Relaxed structures: NbO2F

In NbO2F, every O atom was replaced by S or Se. Each began in the structure of NbO2F, and the atoms and the lattice relaxed within its symmetry.

NbO2F (Amm2), unstable to distortion according to a learned potential, relaxed in PBEsol (GPAW):
{"group": "Amm2", "cell": {"a": 3.915, "b": 7.619, "c": 7.987}, "sites": [["F", "2a", 0, 0, 0.251], ["F", "2b", 0.5, 0, 0.4878], ["Nb", "2a", 0, 0, 0.5253], ["Nb", "2a", 0, 0, 0.9996], ["O", "2a", 0, 0, 0.7483], ["O", "2b", 0.5, 0, 0.0054], ["O", "4d", 0, 0.2449, 0.4913]]}
